Relaxed structures: TiSnS4

One point defect at a time was put into TiSnS4: Ti vacancy; Sn vacancy; Ti-on-Sn antisite. The perfect cell has 30 atoms. Its lattice was held, and the atoms relaxed.

A neutral Ti vacancy in TiSnS4 (I-4), 30-atom cell, relaxed in LDA:
{"group": "I-4", "cell": {"a": 11.795, "c": 10.185}, "sites": [["S", "8g", 0.0139, 0.915, 0.3596], ["S", "8g", 0.0352, 0.3423, 0.6109], ["S", "8g", 0.0516, 0.3383, 0.1206], ["S", "8g", 0.0708, 0.8485, 0.8995], ["S", "8g", 0.239, 0.242, 0.3668], ["Sn", "2c", 0, 0.5, 0.25], ["Sn", "8g", 0.0899, 0.1946, 0.7619], ["Ti", "8g", 0.1094, 0.6901, 0.0068]]}

A neutral Sn vacancy in TiSnS4 (I-4), 30-atom cell, relaxed in LDA:
{"group": "I-4", "cell": {"a": 11.795, "c": 10.185}, "sites": [["S", "8g", 0.0296, 0.8365, 0.8976], ["S", "8g", 0.0318, 0.3113, 0.1926], ["S", "8g", 0.0385, 0.3519, 0.6169], ["S", "8g", 0.0553, 0.0687, 0.6369], ["S", "8g", 0.1982, 0.7599, 0.6157], ["Sn", "8g", 0.1176, 0.6957, 0.0314], ["Ti", "2d", 0, 0.5, 0.75], ["Ti", "8g", 0.0912, 0.1373, 0.2621]]}

A neutral Ti-on-Sn antisite in TiSnS4 (I-4), 30-atom cell, relaxed in LDA:
{"group": "I-4", "cell": {"a": 11.795, "c": 10.185}, "sites": [["S", "8g", 0.0415, 0.3455, 0.1301], ["S", "8g", 0.0438, 0.8584, 0.3675], ["S", "8g", 0.053, 0.851, 0.8768], ["S", "8g", 0.0634, 0.351, 0.6328], ["S", "8g", 0.2421, 0.7432, 0.1347], ["Sn", "8g", 0.0984, 0.7003, 0.5029], ["Ti", "2a", 0, 0, 0], ["Ti", "2c", 0, 0.5, 0.25], ["Ti", "8g", 0.099, 0.1958, 0.755]]}
